Relaxed structures: NbW3Se7Te

In NbW3Se7Te, every Nb atom was replaced by V or Hf. Each began in the structure of NbW3Se7Te, and the atoms and the lattice relaxed within its symmetry.

NbW3Se7Te (P3m1), relaxed in vdW-DF-cx (VASP):
{"group": "P3m1", "cell": {"a": 3.346, "c": 25.944}, "sites": [["Nb", "1b", "1/3", "2/3", 0.1283], ["Se", "1b", "1/3", "2/3", 0.3119], ["Se", "1b", "1/3", "2/3", 0.44], ["Se", "1b", "1/3", "2/3", 0.8053], ["Se", "1c", "2/3", "1/3", 0.0623], ["Se", "1c", "2/3", "1/3", 0.1943], ["Se", "1c", "2/3", "1/3", 0.5596], ["Se", "1c", "2/3", "1/3", 0.6877], ["Te", "1b", "1/3", "2/3", 0.9422], ["W", "1b", "1/3", "2/3", 0.6237], ["W", "1c", "2/3", "1/3", 0.376], ["W", "1c", "2/3", "1/3", 0.8687]]}

VW3Se7Te (P3m1), spin-polarized, relaxed in rVV10 (our DFT code):
{"group": "P3m1", "cell": {"a": 3.389, "c": 26.404}, "sites": [["Se", "1b", "1/3", "2/3", 0.3111], ["Se", "1b", "1/3", "2/3", 0.4386], ["Se", "1b", "1/3", "2/3", 0.8061], ["Se", "1c", "2/3", "1/3", 0.0689], ["Se", "1c", "2/3", "1/3", 0.1903], ["Se", "1c", "2/3", "1/3", 0.5592], ["Se", "1c", "2/3", "1/3", 0.6867], ["Te", "1b", "1/3", "2/3", 0.9423], ["V", "1b", "1/3", "2/3", 0.1297], ["W", "1b", "1/3", "2/3", 0.623], ["W", "1c", "2/3", "1/3", 0.3749], ["W", "1c", "2/3", "1/3", 0.8692]]}

VW3Se7Te (P3m1), spin-polarized, relaxed in HSE06+D3(BJ) (our DFT code):
{"group": "P3m1", "cell": {"a": 3.27, "c": 25.107}, "sites": [["Se", "1b", "1/3", "2/3", 0.3089], ["Se", "1b", "1/3", "2/3", 0.4407], ["Se", "1b", "1/3", "2/3", 0.8045], ["Se", "1c", "2/3", "1/3", 0.0662], ["Se", "1c", "2/3", "1/3", 0.1913], ["Se", "1c", "2/3", "1/3", 0.5573], ["Se", "1c", "2/3", "1/3", 0.6891], ["Te", "1b", "1/3", "2/3", 0.9453], ["V", "1b", "1/3", "2/3", 0.1288], ["W", "1b", "1/3", "2/3", 0.6232], ["W", "1c", "2/3", "1/3", 0.3748], ["W", "1c", "2/3", "1/3", 0.8698]]}

HfW3Se7Te (P3m1), relaxed in rVV10 (our DFT code):
{"group": "P3m1", "cell": {"a": 3.469, "c": 26.44}, "sites": [["Hf", "1b", "1/3", "2/3", 0.1296], ["Se", "1b", "1/3", "2/3", 0.3156], ["Se", "1b", "1/3", "2/3", 0.4408], ["Se", "1b", "1/3", "2/3", 0.8041], ["Se", "1c", "2/3", "1/3", 0.0629], ["Se", "1c", "2/3", "1/3", 0.1959], ["Se", "1c", "2/3", "1/3", 0.5605], ["Se", "1c", "2/3", "1/3", 0.6857], ["Te", "1b", "1/3", "2/3", 0.9377], ["W", "1b", "1/3", "2/3", 0.6231], ["W", "1c", "2/3", "1/3", 0.3783], ["W", "1c", "2/3", "1/3", 0.8659]]}

HfW3Se7Te (P3m1), relaxed in vdW-DF-cx (VASP):
{"group": "P3m1", "cell": {"a": 3.394, "c": 26.008}, "sites": [["Hf", "1b", "1/3", "2/3", 0.1287], ["Se", "1b", "1/3", "2/3", 0.3147], ["Se", "1b", "1/3", "2/3", 0.4412], ["Se", "1b", "1/3", "2/3", 0.804], ["Se", "1c", "2/3", "1/3", 0.0613], ["Se", "1c", "2/3", "1/3", 0.1958], ["Se", "1c", "2/3", "1/3", 0.5603], ["Se", "1c", "2/3", "1/3", 0.6868], ["Te", "1b", "1/3", "2/3", 0.9391], ["W", "1b", "1/3", "2/3", 0.6236], ["W", "1c", "2/3", "1/3", 0.378], ["W", "1c", "2/3", "1/3", 0.8664]]}

HfW3Se7Te (P3m1), relaxed in HSE06+D3(BJ) (our DFT code):
{"group": "P3m1", "cell": {"a": 3.352, "c": 25.213}, "sites": [["Hf", "1b", "1/3", "2/3", 0.1288], ["Se", "1b", "1/3", "2/3", 0.3139], ["Se", "1b", "1/3", "2/3", 0.4429], ["Se", "1b", "1/3", "2/3", 0.8023], ["Se", "1c", "2/3", "1/3", 0.0597], ["Se", "1c", "2/3", "1/3", 0.1975], ["Se", "1c", "2/3", "1/3", 0.559], ["Se", "1c", "2/3", "1/3", 0.688], ["Te", "1b", "1/3", "2/3", 0.9399], ["W", "1b", "1/3", "2/3", 0.6235], ["W", "1c", "2/3", "1/3", 0.3785], ["W", "1c", "2/3", "1/3", 0.8659]]}
